Relaxed structures: C10H10F6IN2P

In C10H10F6IN2P, every F atom was replaced by Cl or Br. Each began in the structure of C10H10F6IN2P, and the atoms and the lattice relaxed within its symmetry.

C10H10F6IN2P (C2/m), relaxed in r2SCAN+D3(BJ):
{"group": "C2/m", "cell": {"a": 13.635, "b": 6.578, "c": 8.161, "beta": 105.58}, "sites": [["C", "4i", 0.1491, 0, 0.2609], ["C", "4i", 0.169, 0.5, 0.6578], ["C", "4i", 0.1711, 0.5, 0.4884], ["C", "4i", 0.236, 0, 0.5489], ["C", "4i", 0.2398, 0, 0.2154], ["F", "4i", 0.1218, 0.5, 0.0849], ["F", "8j", 0.0136, 0.3262, 0.8675], ["H", "4i", 0.0758, 0, 0.1684], ["H", "4i", 0.0976, 0.5, 0.6913], ["H", "4i", 0.1022, 0.5, 0.3852], ["H", "4i", 0.23, 0, 0.6783], ["H", "4i", 0.2386, 0, 0.0824], ["I", "2c", 0, 0, 0.5], ["N", "4i", 0.1486, 0, 0.4248], ["P", "2b", 0, 0.5, 0]]}

C10H10F6IN2P (C2/m), relaxed in rVV10:
{"group": "C2/m", "cell": {"a": 13.724, "b": 6.56, "c": 8.166, "beta": 105.63}, "sites": [["C", "4i", 0.1504, 0, 0.2579], ["C", "4i", 0.1676, 0.5, 0.6596], ["C", "4i", 0.1698, 0.5, 0.4894], ["C", "4i", 0.2373, 0, 0.548], ["C", "4i", 0.2412, 0, 0.2126], ["F", "4i", 0.1236, 0.5, 0.0837], ["F", "8j", 0.0125, 0.3225, 0.8644], ["H", "4i", 0.0772, 0, 0.1644], ["H", "4i", 0.0962, 0.5, 0.6929], ["H", "4i", 0.1009, 0.5, 0.3857], ["H", "4i", 0.2314, 0, 0.6782], ["H", "4i", 0.2403, 0, 0.0789], ["I", "2c", 0, 0, 0.5], ["N", "4i", 0.1497, 0, 0.4228], ["P", "2b", 0, 0.5, 0]]}
